Relaxed structures: Hf2CSi

In Hf2CSi, one Si atom in 8 was replaced by Ga or Ge. All runs used one cell of 32 atoms, in which the atoms and the lattice relaxed.

Hf2CSi (P63/mmc), relaxed in r2SCAN (our DFT code):
{"group": "P6_3/mmc", "cell": {"a": 3.275, "c": 13.312}, "sites": [["C", "2a", 0, 0, 0], ["Hf", "4f", "1/3", "2/3", 0.5954], ["Si", "2c", "1/3", "2/3", 0.25]]}

Hf2CSi (P63/mmc), relaxed in BEEF-vdW (VASP):
{"group": "P6_3/mmc", "cell": {"a": 3.274, "c": 13.39}, "sites": [["C", "2a", 0, 0, 0], ["Hf", "4f", "1/3", "2/3", 0.0952], ["Si", "2d", "1/3", "2/3", 0.75]]}

Hf2CSi (P63/mmc), relaxed in r2SCAN+D3(BJ)-ATM (our DFT code):
{"group": "P6_3/mmc", "cell": {"a": 3.265, "c": 13.284}, "sites": [["C", "2a", 0, 0, 0], ["Hf", "4f", "1/3", "2/3", 0.0956], ["Si", "2d", "1/3", "2/3", 0.75]]}

Hf2CSi (P63/mmc), relaxed in HSE06 (our DFT code):
{"group": "P6_3/mmc", "cell": {"a": 3.268, "c": 13.359}, "sites": [["C", "2a", 0, 0, 0], ["Hf", "4f", "1/3", "2/3", 0.095], ["Si", "2d", "1/3", "2/3", 0.75]]}

Ga substituting for Si in Hf2CSi (P63/mmc), 1 in 8, relaxed in r2SCAN (our DFT code):
{"group": "P-6m2", "cell": {"a": 6.543, "c": 13.408}, "sites": [["C", "2h", "1/3", "2/3", 0.2524], ["C", "6n", 0.335, 0.1675, 0.2508], ["Ga", "1a", 0, 0, 0], ["Hf", "2g", 0, 0, 0.345], ["Hf", "2i", "2/3", "1/3", 0.1536], ["Hf", "6n", 0.1672, 0.3344, 0.1579], ["Hf", "6n", 0.5004, 0.0007, 0.3462], ["Si", "1f", "2/3", "1/3", 0.5], ["Si", "3j", 0.0157, 0.5078, 0], ["Si", "3k", 0.1651, 0.3302, 0.5]]}

Ga substituting for Si in Hf2CSi (P63/mmc), 1 in 8, relaxed in PBEsol (our DFT code):
{"group": "P-6m2", "cell": {"a": 6.482, "c": 13.392}, "sites": [["C", "2h", "1/3", "2/3", 0.2524], ["C", "6n", 0.335, 0.1675, 0.2508], ["Ga", "1a", 0, 0, 0], ["Hf", "2g", 0, 0, 0.3448], ["Hf", "2i", "2/3", "1/3", 0.1541], ["Hf", "6n", 0.1672, 0.3344, 0.1581], ["Hf", "6n", 0.5004, 0.0007, 0.3459], ["Si", "1f", "2/3", "1/3", 0.5], ["Si", "3j", 0.0152, 0.5076, 0], ["Si", "3k", 0.1652, 0.3304, 0.5]]}

Ga substituting for Si in Hf2CSi (P63/mmc), 1 in 8, relaxed in BEEF-vdW (VASP):
{"group": "P-6m2", "cell": {"a": 6.546, "c": 13.48}, "sites": [["C", "2h", "1/3", "2/3", 0.2526], ["C", "6n", 0.3352, 0.1676, 0.2509], ["Ga", "1a", 0, 0, 0], ["Hf", "2g", 0, 0, 0.345], ["Hf", "2i", "2/3", "1/3", 0.1538], ["Hf", "6n", 0.1673, 0.3346, 0.1583], ["Hf", "6n", 0.5004, 0.0008, 0.3462], ["Si", "1f", "2/3", "1/3", 0.5], ["Si", "3j", 0.0162, 0.5081, 0], ["Si", "3k", 0.1649, 0.3299, 0.5]]}

Ga substituting for Si in Hf2CSi (P63/mmc), 1 in 8, relaxed in r2SCAN+D3(BJ)-ATM (our DFT code):
{"group": "P-6m2", "cell": {"a": 6.525, "c": 13.376}, "sites": [["C", "2h", "1/3", "2/3", 0.2524], ["C", "6n", 0.335, 0.1675, 0.2507], ["Ga", "1a", 0, 0, 0], ["Hf", "2g", 0, 0, 0.3453], ["Hf", "2i", "2/3", "1/3", 0.1534], ["Hf", "6n", 0.1672, 0.3343, 0.1577], ["Hf", "6n", 0.5004, 0.0008, 0.3464], ["Si", "1f", "2/3", "1/3", 0.5], ["Si", "3j", 0.0156, 0.5078, 0], ["Si", "3k", 0.1654, 0.3308, 0.5]]}

Ga substituting for Si in Hf2CSi (P63/mmc), 1 in 8, relaxed in HSE06 (our DFT code):
{"group": "P-6m2", "cell": {"a": 6.534, "c": 13.446}, "sites": [["C", "2h", "1/3", "2/3", 0.2526], ["C", "6n", 0.3351, 0.1676, 0.2509], ["Ga", "1a", 0, 0, 0], ["Hf", "2g", 0, 0, 0.3446], ["Hf", "2i", "2/3", "1/3", 0.1541], ["Hf", "6n", 0.1673, 0.3345, 0.1584], ["Hf", "6n", 0.5004, 0.0007, 0.346], ["Si", "1f", "2/3", "1/3", 0.5], ["Si", "3j", 0.0167, 0.5084, 0], ["Si", "3k", 0.1649, 0.3297, 0.5]]}

Ge substituting for Si in Hf2CSi (P63/mmc), 1 in 8, relaxed in r2SCAN (our DFT code):
{"group": "P-6m2", "cell": {"a": 6.554, "c": 13.333}, "sites": [["C", "2h", "1/3", "2/3", 0.2512], ["C", "6n", 0.3339, 0.167, 0.25], ["Ge", "1a", 0, 0, 0], ["Hf", "2g", 0, 0, 0.345], ["Hf", "2i", "2/3", "1/3", 0.1538], ["Hf", "6n", 0.1675, 0.3349, 0.156], ["Hf", "6n", 0.5002, 0.0005, 0.3459], ["Si", "1f", "2/3", "1/3", 0.5], ["Si", "3j", 0.0068, 0.5034, 0], ["Si", "3k", 0.1654, 0.3307, 0.5]]}

Ge substituting for Si in Hf2CSi (P63/mmc), 1 in 8, relaxed in PBEsol (our DFT code):
{"group": "P-6m2", "cell": {"a": 6.486, "c": 13.346}, "sites": [["C", "2h", "1/3", "2/3", 0.2511], ["C", "6n", 0.3339, 0.167, 0.2501], ["Ge", "1a", 0, 0, 0], ["Hf", "2g", 0, 0, 0.3446], ["Hf", "2i", "2/3", "1/3", 0.1546], ["Hf", "6n", 0.1674, 0.3348, 0.1564], ["Hf", "6n", 0.5002, 0.0004, 0.3454], ["Si", "1f", "2/3", "1/3", 0.5], ["Si", "3j", 0.0058, 0.5029, 0], ["Si", "3k", 0.1655, 0.331, 0.5]]}

Ge substituting for Si in Hf2CSi (P63/mmc), 1 in 8, relaxed in BEEF-vdW (VASP):
{"group": "P-6m2", "cell": {"a": 6.553, "c": 13.421}, "sites": [["C", "2h", "1/3", "2/3", 0.2514], ["C", "6n", 0.3341, 0.167, 0.2502], ["Ge", "1a", 0, 0, 0], ["Hf", "2g", 0, 0, 0.3449], ["Hf", "2i", "2/3", "1/3", 0.1541], ["Hf", "6n", 0.1675, 0.3351, 0.1565], ["Hf", "6n", 0.5003, 0.0006, 0.3458], ["Si", "1f", "2/3", "1/3", 0.5], ["Si", "3j", 0.0074, 0.5037, 0], ["Si", "3k", 0.1653, 0.3306, 0.5]]}

Ge substituting for Si in Hf2CSi (P63/mmc), 1 in 8, relaxed in r2SCAN+D3(BJ)-ATM (our DFT code):
{"group": "P-6m2", "cell": {"a": 6.535, "c": 13.305}, "sites": [["C", "2h", "1/3", "2/3", 0.2511], ["C", "6n", 0.3339, 0.167, 0.25], ["Ge", "1a", 0, 0, 0], ["Hf", "2g", 0, 0, 0.3453], ["Hf", "2i", "2/3", "1/3", 0.1536], ["Hf", "6n", 0.1674, 0.3348, 0.1558], ["Hf", "6n", 0.5002, 0.0005, 0.346], ["Si", "1f", "2/3", "1/3", 0.5], ["Si", "3j", 0.007, 0.5035, 0], ["Si", "3k", 0.1655, 0.3311, 0.5]]}

Ge substituting for Si in Hf2CSi (P63/mmc), 1 in 8, relaxed in HSE06 (our DFT code):
{"group": "P-6m2", "cell": {"a": 6.54, "c": 13.385}, "sites": [["C", "2h", "1/3", "2/3", 0.2513], ["C", "6n", 0.334, 0.167, 0.2501], ["Ge", "1a", 0, 0, 0], ["Hf", "2g", 0, 0, 0.3445], ["Hf", "2i", "2/3", "1/3", 0.1543], ["Hf", "6n", 0.1675, 0.3349, 0.1565], ["Hf", "6n", 0.5003, 0.0005, 0.3454], ["Si", "1f", "2/3", "1/3", 0.5], ["Si", "3j", 0.0077, 0.5039, 0], ["Si", "3k", 0.1652, 0.3304, 0.5]]}
